Relaxed structures: Pb4S2SeTe

One point defect at a time was put into Pb4S2SeTe: S-on-Se antisite; Pb vacancy (next to 1 S, 4 Se and 1 Te). The perfect cell has 32 atoms. Its lattice was held, and the atoms relaxed.

Pb4S2SeTe (Pm), relaxed in optB88-vdW (CP2K):
{"group": "Pm", "cell": {"a": 4.502, "b": 4.436, "c": 12.684, "beta": 90.99}, "sites": [["Pb", "1a", 0.7198, 0, 0.8899], ["Pb", "1a", 0.7286, 0, 0.3633], ["Pb", "1b", 0.2134, 0.5, 0.1273], ["Pb", "1b", 0.2616, 0.5, 0.6474], ["S", "1a", 0.7699, 0, 0.1178], ["S", "1b", 0.2893, 0.5, 0.8758], ["Se", "1b", 0.2527, 0.5, 0.3621], ["Te", "1a", 0.7647, 0, 0.6164]]}

A neutral S-on-Se antisite in Pb4S2SeTe (Pm), 32-atom cell, relaxed in r2SCAN+rVV10 (our DFT code):
32
Lattice="8.7825 0 -0.0567 4.3913 -8.6768 -0.0284 -4.3099 0 -12.3161" pbc="T T T"
Pb 5.7 -8.674 -11
Pb 1.289 -4.334 -10.974
Pb 5.7 -4.341 -11
S 7.605 -6.508 -10.857
Pb -3.102 -0.005 -10.945
S 3.202 -6.508 -10.829
S -1.184 -2.172 -10.802
S 3.208 -2.166 -10.83
Pb 3.286 -6.508 -8.004
Pb 7.681 -6.508 -8.004
Pb 3.289 -2.165 -7.972
Pb -1.102 -2.173 -7.944
Te 5.467 -8.674 -7.667
Te 9.867 -8.675 -7.69
Te 5.467 -4.341 -7.667
Te 1.085 -4.34 -7.633
Se 7.702 -6.508 -4.552
Se 7.701 -2.202 -4.556
Pb 5.567 -8.657 -4.514
Pb 10.047 -8.633 -4.537
Pb 1.264 -4.382 -4.481
Pb 5.567 -4.358 -4.514
Se 3.31 -2.137 -4.527
S 3.302 -6.508 -4.437
Pb 3.45 -6.508 -1.632
Pb 7.841 -6.508 -1.62
Pb 7.848 -2.19 -1.625
Pb 3.457 -2.149 -1.596
S 9.815 -8.67 -1.537
S 5.424 -4.333 -1.511
S 9.815 -4.345 -1.537
S 1.032 -0.006 -1.482

A neutral S-on-Se antisite in Pb4S2SeTe (Pm), 32-atom cell, relaxed in rVV10 (our DFT code):
32
Lattice="8.8919 0 -0.0453 4.4459 -8.8174 -0.0227 -4.3808 0 -12.5202" pbc="T T T"
Pb 5.743 -8.816 -11.179
Pb 1.277 -4.404 -11.158
Pb 5.743 -4.41 -11.179
Pb -3.169 -0.005 -11.135
S 3.251 -6.613 -11.018
S 7.708 -6.613 -11.036
S -1.189 -2.207 -10.991
S 3.257 -2.201 -11.013
Pb 3.323 -6.613 -8.149
Pb 7.773 -6.613 -8.136
Pb -1.12 -2.209 -8.087
Pb 3.326 -2.199 -8.109
Te 5.529 -8.814 -7.766
Te 9.987 -8.815 -7.782
Te 5.529 -4.412 -7.766
Te 1.095 -4.411 -7.737
Pb 5.61 -8.791 -4.576
Pb 10.156 -8.773 -4.594
Se 7.795 -6.613 -4.616
Pb 5.61 -4.435 -4.576
Se 3.348 -2.169 -4.595
Se 7.794 -2.24 -4.617
S 3.344 -6.613 -4.497
Pb 1.264 -4.453 -4.549
Pb 3.471 -6.613 -1.644
Pb 7.916 -6.613 -1.63
Pb 3.476 -2.184 -1.612
Pb 7.922 -2.225 -1.635
S 9.943 -8.811 -1.535
S 5.496 -4.404 -1.513
S 9.943 -4.415 -1.535
S 1.05 -0.005 -1.491

A neutral S-on-Se antisite in Pb4S2SeTe (Pm), 32-atom cell, relaxed in optB88-vdW (CP2K):
32
Lattice="9.0027 0 -0.0775 4.5013 -8.8711 -0.0387 -4.3909 0 -12.6446" pbc="T T T"
Pb 5.865 -8.869 -11.343
Pb 1.349 -4.433 -11.306
Pb 5.865 -4.438 -11.343
Pb -3.153 -0.003 -11.267
S 7.797 -6.653 -11.173
S 3.285 -6.653 -11.133
S -1.212 -2.22 -11.095
S 3.289 -2.215 -11.134
Pb 3.39 -6.653 -8.263
Pb 7.896 -6.653 -8.284
Pb -1.109 -2.221 -8.203
Pb 3.393 -2.215 -8.241
Te 5.623 -8.869 -7.862
Te 10.133 -8.869 -7.893
Te 5.623 -4.438 -7.862
Te 1.13 -4.437 -7.816
Pb 5.752 -8.853 -4.66
Pb 10.341 -8.824 -4.691
Se 7.893 -6.653 -4.658
Pb 5.752 -4.454 -4.66
Se 7.892 -2.248 -4.661
Pb 1.338 -4.482 -4.614
Se 3.391 -2.187 -4.622
S 3.379 -6.653 -4.527
Pb 3.55 -6.653 -1.687
Pb 8.05 -6.653 -1.688
Pb 3.557 -2.199 -1.656
Pb 8.058 -2.237 -1.694
S 10.05 -8.864 -1.582
S 10.05 -4.443 -1.582
S 5.549 -4.43 -1.545
S 1.048 -0.005 -1.506

A neutral Pb vacancy (next to 1 S, 4 Se and 1 Te) in Pb4S2SeTe (Pm), 32-atom cell, relaxed in r2SCAN+rVV10 (our DFT code):
31
Lattice="8.7825 0 -0.0567 4.3913 -8.6768 -0.0284 -4.3099 0 -12.3161" pbc="T T T"
Pb 5.678 -4.323 -11.055
Pb 1.287 -4.354 -11.027
Pb 1.276 0 -11.044
Pb -3.148 0 -10.905
S 3.186 -6.514 -10.773
S 7.615 -6.506 -10.816
S 3.223 -2.171 -10.788
S -1.206 -2.163 -10.745
Pb 3.23 -6.537 -7.967
Pb 7.695 -6.533 -8.021
Pb 3.304 -2.144 -7.993
Pb -1.161 -2.139 -7.938
Te 5.456 -4.367 -7.696
Te 1.064 -4.31 -7.668
Te 1.07 0 -7.597
Te 5.454 0 -7.436
Se 3.465 -6.483 -4.553
Se 7.669 -6.492 -4.558
Se 7.857 -2.194 -4.581
Pb 5.587 -4.4 -4.47
Se 3.278 -2.185 -4.53
Pb 1.196 -4.277 -4.442
Pb 1.185 0 -4.417
Pb 7.889 -6.551 -1.702
Pb 3.396 -6.547 -1.69
Pb 3.497 -2.126 -1.674
Pb 7.787 -2.13 -1.718
S 9.846 -4.369 -1.552
S 5.455 -4.308 -1.524
S 5.501 0 -1.481
S 1.043 0 -1.436

A neutral Pb vacancy (next to 1 S, 4 Se and 1 Te) in Pb4S2SeTe (Pm), 32-atom cell, relaxed in rVV10 (our DFT code):
31
Lattice="8.8919 0 -0.0453 4.4459 -8.8174 -0.0227 -4.3808 0 -12.5202" pbc="T T T"
Pb 1.279 -4.425 -11.209
Pb 5.725 -4.392 -11.232
Pb 1.26 0 -11.222
Pb -3.211 0 -11.102
S 3.237 -6.625 -10.964
S 7.724 -6.614 -11.002
S 3.278 -2.204 -10.979
S -1.209 -2.193 -10.941
Pb 7.799 -6.647 -8.153
Pb 3.245 -6.653 -8.1
Pb -1.201 -2.164 -8.078
Pb 3.353 -2.171 -8.13
Te 1.066 -4.37 -7.785
Te 5.512 -4.448 -7.807
Te 1.074 0 -7.715
Te 5.507 0 -7.403
Se 3.478 -6.594 -4.627
Se 7.786 -6.604 -4.632
Se 3.34 -2.214 -4.609
Se 7.924 -2.223 -4.65
Pb 5.654 -4.477 -4.548
Pb 1.208 -4.34 -4.525
Pb 1.197 0 -4.498
Pb 3.408 -6.651 -1.702
Pb 7.962 -6.654 -1.712
Pb 3.517 -2.163 -1.689
Pb 7.854 -2.166 -1.724
S 9.969 -4.44 -1.555
S 5.523 -4.377 -1.532
S 5.561 0 -1.49
S 1.06 0 -1.431

A neutral Pb vacancy (next to 1 S, 4 Se and 1 Te) in Pb4S2SeTe (Pm), 32-atom cell, relaxed in optB88-vdW (CP2K):
31
Lattice="9.0027 0 -0.0775 4.5013 -8.8711 -0.0387 -4.3909 0 -12.6446" pbc="T T T"
Pb 5.844 -4.421 -11.387
Pb 1.326 0 -11.368
Pb 1.343 -4.45 -11.348
Pb -3.214 0 -11.239
S 3.258 -6.665 -11.085
S 7.818 -6.654 -11.145
S 3.317 -2.217 -11.106
S -1.244 -2.206 -11.047
Pb 7.927 -6.689 -8.311
Pb 3.426 -2.182 -8.272
Pb 3.297 -6.698 -8.238
Pb -1.205 -2.173 -8.199
Te 5.602 -4.48 -7.904
Te 1.101 -4.391 -7.866
Te 1.112 0 -7.794
Te 5.597 0 -7.466
Se 3.604 -6.621 -4.663
Se 7.883 -6.631 -4.67
Se 8.105 -2.25 -4.701
Pb 5.761 -4.518 -4.632
Pb 1.259 -4.353 -4.594
Se 3.382 -2.24 -4.631
Pb 1.253 0 -4.587
Pb 8.099 -6.686 -1.763
Pb 8.016 -2.187 -1.785
Pb 3.515 -6.684 -1.746
Pb 3.598 -2.185 -1.725
S 10.068 -4.459 -1.597
S 5.567 -4.412 -1.558
S 5.61 0 -1.501
S 1.045 0 -1.445
